Relaxed structures: Mg2TiZn6

In Mg2TiZn6, every Ti atom was replaced by Sc, Zr or Hf. Each began in the structure of Mg2TiZn6, and the atoms and the lattice relaxed within its symmetry.

Mg2TiZn6 (P6/mmm), relaxed in PBEsol (our DFT code):
{"group": "P6/mmm", "cell": {"a": 7.502, "c": 2.861}, "sites": [["Mg", "2c", "1/3", "2/3", 0], ["Ti", "1a", 0, 0, 0], ["Zn", "6k", 0, 0.3295, 0.5]]}

Mg2TiZn6 (P6/mmm), relaxed in LDA (VASP):
{"group": "P6/mmm", "cell": {"a": 7.406, "c": 2.827}, "sites": [["Mg", "2c", "1/3", "2/3", 0], ["Ti", "1a", 0, 0, 0], ["Zn", "6k", 0, 0.3299, 0.5]]}

Mg2TiZn6 (P6/mmm), relaxed in BEEF-vdW (VASP):
{"group": "P6/mmm", "cell": {"a": 7.693, "c": 2.919}, "sites": [["Mg", "2c", "1/3", "2/3", 0], ["Ti", "1a", 0, 0, 0], ["Zn", "6k", 0, 0.3292, 0.5]]}

Mg2TiZn6 (P6/mmm), relaxed in r2SCAN+D3(BJ)-ATM (our DFT code):
{"group": "P6/mmm", "cell": {"a": 7.496, "c": 2.863}, "sites": [["Mg", "2c", "1/3", "2/3", 0], ["Ti", "1a", 0, 0, 0], ["Zn", "6k", 0, 0.33, 0.5]]}

Mg2TiZn6 (P6/mmm), relaxed in HISS (our DFT code):
{"group": "P6/mmm", "cell": {"a": 7.637, "c": 2.886}, "sites": [["Mg", "2c", "1/3", "2/3", 0], ["Ti", "1a", 0, 0, 0], ["Zn", "6k", 0, 0.329, 0.5]]}

Mg2TiZn6 (P6/mmm), relaxed in HSE06 (our DFT code):
{"group": "P6/mmm", "cell": {"a": 7.672, "c": 2.877}, "sites": [["Mg", "2c", "1/3", "2/3", 0], ["Ti", "1a", 0, 0, 0], ["Zn", "6k", 0, 0.3284, 0.5]]}

Mg2TiZn6 (P6/mmm), relaxed in vdW-DF (SIESTA):
{"group": "P6/mmm", "cell": {"a": 7.669, "c": 2.907}, "sites": [["Mg", "2c", "1/3", "2/3", 0], ["Ti", "1a", 0, 0, 0], ["Zn", "6k", 0, 0.3306, 0.5]]}

Mg2ScZn6 (P6/mmm), unstable to distortion according to a learned potential, relaxed in PBEsol (our DFT code):
{"group": "P6/mmm", "cell": {"a": 7.535, "c": 3.002}, "sites": [["Mg", "2c", "1/3", "2/3", 0], ["Sc", "1a", 0, 0, 0], ["Zn", "6k", 0, 0.3335, 0.5]]}

Mg2ScZn6 (P6/mmm), unstable to distortion according to a learned potential, relaxed in LDA (VASP):
{"group": "P6/mmm", "cell": {"a": 7.437, "c": 2.962}, "sites": [["Mg", "2c", "1/3", "2/3", 0], ["Sc", "1a", 0, 0, 0], ["Zn", "6k", 0, 0.3337, 0.5]]}

Mg2ScZn6 (P6/mmm), unstable to distortion according to a learned potential, relaxed in BEEF-vdW (VASP):
{"group": "P6/mmm", "cell": {"a": 7.747, "c": 3.048}, "sites": [["Mg", "2c", "1/3", "2/3", 0], ["Sc", "1a", 0, 0, 0], ["Zn", "6k", 0, 0.334, 0.5]]}

Mg2ScZn6 (P6/mmm), unstable to distortion according to a learned potential, relaxed in r2SCAN+D3(BJ)-ATM (our DFT code):
{"group": "P6/mmm", "cell": {"a": 7.516, "c": 3.018}, "sites": [["Mg", "2c", "1/3", "2/3", 0], ["Sc", "1a", 0, 0, 0], ["Zn", "6k", 0, 0.334, 0.5]]}

Mg2ScZn6 (P6/mmm), unstable to distortion according to a learned potential, relaxed in HSE06 (our DFT code):
{"group": "P6/mmm", "cell": {"a": 7.663, "c": 3.076}, "sites": [["Mg", "2c", "1/3", "2/3", 0], ["Sc", "1a", 0, 0, 0], ["Zn", "6k", 0, 0.3333, 0.5]]}

Mg2ScZn6 (P6/mmm), unstable to distortion according to a learned potential, relaxed in vdW-DF (SIESTA):
{"group": "P6/mmm", "cell": {"a": 7.711, "c": 3.034}, "sites": [["Mg", "2c", "1/3", "2/3", 0], ["Sc", "1a", 0, 0, 0], ["Zn", "6k", 0, 0.3341, 0.5]]}

Mg2ZrZn6 (P6/mmm), relaxed in PBEsol (our DFT code):
{"group": "P6/mmm", "cell": {"a": 7.593, "c": 2.941}, "sites": [["Mg", "2c", "1/3", "2/3", 0], ["Zn", "6k", 0, 0.3343, 0.5], ["Zr", "1a", 0, 0, 0]]}

Mg2ZrZn6 (P6/mmm), relaxed in LDA (VASP):
{"group": "P6/mmm", "cell": {"a": 7.5, "c": 2.91}, "sites": [["Mg", "2c", "1/3", "2/3", 0], ["Zn", "6k", 0, 0.3348, 0.5], ["Zr", "1a", 0, 0, 0]]}

Mg2ZrZn6 (P6/mmm), relaxed in BEEF-vdW (VASP):
{"group": "P6/mmm", "cell": {"a": 7.789, "c": 2.996}, "sites": [["Mg", "2c", "1/3", "2/3", 0], ["Zn", "6k", 0, 0.3346, 0.5], ["Zr", "1a", 0, 0, 0]]}

Mg2ZrZn6 (P6/mmm), relaxed in r2SCAN+D3(BJ)-ATM (our DFT code):
{"group": "P6/mmm", "cell": {"a": 7.59, "c": 2.951}, "sites": [["Mg", "2c", "1/3", "2/3", 0], ["Zn", "6k", 0, 0.335, 0.5], ["Zr", "1a", 0, 0, 0]]}

Mg2ZrZn6 (P6/mmm), relaxed in HSE06 (our DFT code):
{"group": "P6/mmm", "cell": {"a": 7.767, "c": 2.962}, "sites": [["Mg", "2c", "1/3", "2/3", 0], ["Zn", "6k", 0, 0.333, 0.5], ["Zr", "1a", 0, 0, 0]]}

Mg2ZrZn6 (P6/mmm), relaxed in vdW-DF (SIESTA):
{"group": "P6/mmm", "cell": {"a": 7.773, "c": 2.98}, "sites": [["Mg", "2c", "1/3", "2/3", 0], ["Zn", "6k", 0, 0.3351, 0.5], ["Zr", "1a", 0, 0, 0]]}

Mg2HfZn6 (P6/mmm), relaxed in PBEsol (our DFT code):
{"group": "P6/mmm", "cell": {"a": 7.574, "c": 2.928}, "sites": [["Hf", "1a", 0, 0, 0], ["Mg", "2c", "1/3", "2/3", 0], ["Zn", "6k", 0, 0.3334, 0.5]]}

Mg2HfZn6 (P6/mmm), relaxed in LDA (VASP):
{"group": "P6/mmm", "cell": {"a": 7.475, "c": 2.894}, "sites": [["Hf", "1a", 0, 0, 0], ["Mg", "2c", "1/3", "2/3", 0], ["Zn", "6k", 0, 0.3337, 0.5]]}

Mg2HfZn6 (P6/mmm), relaxed in BEEF-vdW (VASP):
{"group": "P6/mmm", "cell": {"a": 7.765, "c": 2.981}, "sites": [["Hf", "1a", 0, 0, 0], ["Mg", "2c", "1/3", "2/3", 0], ["Zn", "6k", 0, 0.3336, 0.5]]}

Mg2HfZn6 (P6/mmm), relaxed in r2SCAN+D3(BJ)-ATM (our DFT code):
{"group": "P6/mmm", "cell": {"a": 7.566, "c": 2.936}, "sites": [["Hf", "1a", 0, 0, 0], ["Mg", "2c", "1/3", "2/3", 0], ["Zn", "6k", 0, 0.3339, 0.5]]}

Mg2HfZn6 (P6/mmm), relaxed in HISS (our DFT code):
{"group": "P6/mmm", "cell": {"a": 7.712, "c": 2.955}, "sites": [["Hf", "1a", 0, 0, 0], ["Mg", "2c", "1/3", "2/3", 0], ["Zn", "6k", 0, 0.3323, 0.5]]}

Mg2HfZn6 (P6/mmm), relaxed in HSE06 (our DFT code):
{"group": "P6/mmm", "cell": {"a": 7.744, "c": 2.956}, "sites": [["Hf", "1a", 0, 0, 0], ["Mg", "2c", "1/3", "2/3", 0], ["Zn", "6k", 0, 0.3323, 0.5]]}

Mg2HfZn6 (P6/mmm), relaxed in vdW-DF (SIESTA):
{"group": "P6/mmm", "cell": {"a": 7.749, "c": 2.967}, "sites": [["Hf", "1a", 0, 0, 0], ["Mg", "2c", "1/3", "2/3", 0], ["Zn", "6k", 0, 0.3338, 0.5]]}

Mg2ScZn6 (P6/mmm), held on the lattice of Mg2TiZn6, relaxed in r2SCAN (our DFT code):
{"group": "P6/mmm", "cell": {"a": 7.53, "c": 2.883}, "sites": [["Mg", "2c", "1/3", "2/3", 0], ["Sc", "1a", 0, 0, 0], ["Zn", "6k", 0, 0.3345, 0.5]]}

Mg2ScZn6 (P6/mmm), held on the lattice of Mg2TiZn6, relaxed in PBEsol (our DFT code):
{"group": "P6/mmm", "cell": {"a": 7.502, "c": 2.862}, "sites": [["Mg", "2c", "1/3", "2/3", 0], ["Sc", "1a", 0, 0, 0], ["Zn", "6k", 0, 0.3342, 0.5]]}

Mg2ScZn6 (P6/mmm), held on the lattice of Mg2TiZn6, relaxed in LDA (VASP):
{"group": "P6/mmm", "cell": {"a": 7.406, "c": 2.827}, "sites": [["Mg", "2c", "1/3", "2/3", 0], ["Sc", "1a", 0, 0, 0], ["Zn", "6k", 0, 0.3343, 0.5]]}

Mg2ScZn6 (P6/mmm), held on the lattice of Mg2TiZn6, relaxed in BEEF-vdW (VASP):
{"group": "P6/mmm", "cell": {"a": 7.693, "c": 2.919}, "sites": [["Mg", "2c", "1/3", "2/3", 0], ["Sc", "1a", 0, 0, 0], ["Zn", "6k", 0, 0.3343, 0.5]]}

Mg2ScZn6 (P6/mmm), held on the lattice of Mg2TiZn6, relaxed in r2SCAN+D3(BJ)-ATM (our DFT code):
{"group": "P6/mmm", "cell": {"a": 7.496, "c": 2.863}, "sites": [["Mg", "2c", "1/3", "2/3", 0], ["Sc", "1a", 0, 0, 0], ["Zn", "6k", 0, 0.3346, 0.5]]}

Mg2ScZn6 (P6/mmm), held on the lattice of Mg2TiZn6, relaxed in HSE06 (our DFT code):
{"group": "P6/mmm", "cell": {"a": 7.672, "c": 2.877}, "sites": [["Mg", "2c", "1/3", "2/3", 0], ["Sc", "1a", 0, 0, 0], ["Zn", "6k", 0, 0.3336, 0.5]]}

Mg2ScZn6 (P6/mmm), held on the lattice of Mg2TiZn6, relaxed in vdW-DF (SIESTA):
{"group": "P6/mmm", "cell": {"a": 7.67, "c": 2.906}, "sites": [["Mg", "2c", "1/3", "2/3", 0], ["Sc", "1a", 0, 0, 0], ["Zn", "6k", 0, 0.3352, 0.5]]}
